Relaxed structures: Ge2Se3

In Ge2Se3, every Ge atom was replaced by Si, Sn or Pb. Each began in the structure of Ge2Se3, and the atoms and the lattice relaxed within its symmetry.

Ge2Se3 (R-3m), relaxed in r2SCAN+rVV10 (our DFT code):
{"group": "R-3m", "cell": {"a": 3.729, "c": 27.554}, "sites": [["Ge", "6c", 0, 0, 0.395], ["Se", "3a", 0, 0, 0], ["Se", "6c", 0, 0, 0.2209]]}

Ge2Se3 (R-3m), relaxed in rVV10 (our DFT code):
{"group": "R-3m", "cell": {"a": 3.84, "c": 27.387}, "sites": [["Ge", "6c", 0, 0, 0.3984], ["Se", "3a", 0, 0, 0], ["Se", "6c", 0, 0, 0.2157]]}

Ge2Se3 (R-3m), relaxed in LDA (CP2K):
{"group": "R-3m", "cell": {"a": 3.695, "c": 26.519}, "sites": [["Ge", "6c", 0, 0, 0.3972], ["Se", "3a", 0, 0, 0], ["Se", "6c", 0, 0, 0.2164]]}

Si2Se3 (R-3m), relaxed in rVV10 (our DFT code):
{"group": "R-3m", "cell": {"a": 3.692, "c": 27.458}, "sites": [["Se", "3a", 0, 0, 0], ["Se", "6c", 0, 0, 0.2228], ["Si", "6c", 0, 0, 0.3941]]}

Si2Se3 (R-3m), relaxed in LDA (CP2K):
{"group": "R-3m", "cell": {"a": 3.577, "c": 26.819}, "sites": [["Se", "3a", 0, 0, 0], ["Se", "6c", 0, 0, 0.2233], ["Si", "6c", 0, 0, 0.3931]]}

Sn2Se3 (R-3m), relaxed in LDA (CP2K):
{"group": "R-3m", "cell": {"a": 3.965, "c": 26.94}, "sites": [["Se", "3a", 0, 0, 0], ["Se", "6c", 0, 0, 0.2119], ["Sn", "6c", 0, 0, 0.3997]]}

Pb2Se3 (R-3m), unstable to distortion according to a learned potential, relaxed in LDA (CP2K):
{"group": "R-3m", "cell": {"a": 4.098, "c": 26.361}, "sites": [["Pb", "6c", 0, 0, 0.4029], ["Se", "3a", 0, 0, 0], ["Se", "6c", 0, 0, 0.2056]]}

Si2Se3 (R-3m), held on the lattice of Ge2Se3, relaxed in r2SCAN+rVV10 (our DFT code):
{"group": "R-3m", "cell": {"a": 3.729, "c": 27.553}, "sites": [["Se", "3a", 0, 0, 0], ["Se", "6c", 0, 0, 0.2285], ["Si", "6c", 0, 0, 0.3908]]}

Si2Se3 (R-3m), held on the lattice of Ge2Se3, relaxed in rVV10 (our DFT code):
{"group": "R-3m", "cell": {"a": 3.84, "c": 27.388}, "sites": [["Se", "3a", 0, 0, 0], ["Se", "6c", 0, 0, 0.2251], ["Si", "6c", 0, 0, 0.3932]]}

Si2Se3 (R-3m), held on the lattice of Ge2Se3, relaxed in LDA (CP2K):
{"group": "R-3m", "cell": {"a": 3.695, "c": 26.518}, "sites": [["Se", "3a", 0, 0, 0], ["Se", "6c", 0, 0, 0.225], ["Si", "6c", 0, 0, 0.3924]]}
